Computed properties of GeSi4C5 (P3m1)

This crystal was built from SnSi4C5 (P3m1; itself made from SiC by substitution) by replacing Sn by Ge.

How was it computed?
We optimised the atoms and lattice with plane-wave PBEsol in VASP, keeping the symmetry. We then ran RPBE (GPAW) on the result. For comparison we relaxed it with the machine-learned potential PET-OMAD-S.

Computing times, on virtual CPUs of a shared server
Method | k-points | One run
PBEsol (VASP) | 13×13×3 | not given
RPBE (GPAW) | 13×13×3 | 3.1 min on 2 CPUs
PET-OMAD-S | n/a | under 1 s on 1 CPU
One run is the wall time to compute the 10-atom cell from scratch, at fixed geometry with those k-points, plus any analysis of its bands, orbitals and charges, which differs between methods.

The formation energy's elemental references include diamond-cubic C.

Where are the atoms?
The crystal is trigonal (P3m1). Its primitive cell in JSON:
{"lattice_angstrom": [[3.1083, 0.0, 0.0], [-1.5542, 2.6919, 0.0], [0.0, 0.0, 12.7283]], "species": ["C", "C", "C", "C", "C", "Si", "Si", "Si", "Si", "Ge"], "fractional": [[0.0, 0.0, 0.9559], [0.6667, 0.3333, 0.3499], [0.3333, 0.6667, 0.1525], [0.0, 0.0, 0.5472], [0.3333, 0.6667, 0.7442], [0.0, 0.0, 0.3988], [0.3333, 0.6667, 0.004], [0.6667, 0.3333, 0.2014], [0.3333, 0.6667, 0.5962], [0.0, 0.0, 0.7998]]}

What does the calculation predict?
Property | PBEsol | PET-OMAD-S | RPBE
Band gap (eV) | 1.28 | n/a | 1.41
Formation energy (eV/atom) | −0.136 | −0.132 | n/a
Volume per atom (Å³) | 10.65 | 10.65 | n/a
Bulk modulus (GPa) | n/a | 206 | n/a

In PBEsol the gap is indirect; the valence edge is mainly C p. The tight-binding model GFN1-xTB disagrees on the band gap, giving 2.15 eV.

What is known of its stability?
At 0 K, PBEsol finds no imaginary vibration at the zone centre.